Relaxed structures: TiRuRhAl

In TiRuRhAl, a fraction x of the Rh atoms was replaced by Ir. Every composition used one cell of 8 atoms with 2 of these sites, and the atoms and the lattice relaxed.

Ti2Ru2IrRhAl2 (I4mm), relaxed in PBEsol:
{"group": "I4mm", "cell": {"a": 4.299, "c": 11.926}, "sites": [["Al", "4b", 0, 0.5, 0.4984], ["Ir", "2a", 0, 0, 0.1243], ["Rh", "2a", 0, 0, 0.6221], ["Ru", "2a", 0, 0, 0.3746], ["Ru", "2a", 0, 0, 0.8744], ["Ti", "4b", 0, 0.5, 0.2539]]}

TiRuIrAl (P4mm), relaxed in r2SCAN:
{"group": "P4mm", "cell": {"a": 3.053, "c": 5.999}, "sites": [["Al", "1a", 0, 0, 0.9951], ["Ir", "1b", 0.5, 0.5, 0.2471], ["Ru", "1b", 0.5, 0.5, 0.7492], ["Ti", "1a", 0, 0, 0.5086]]}
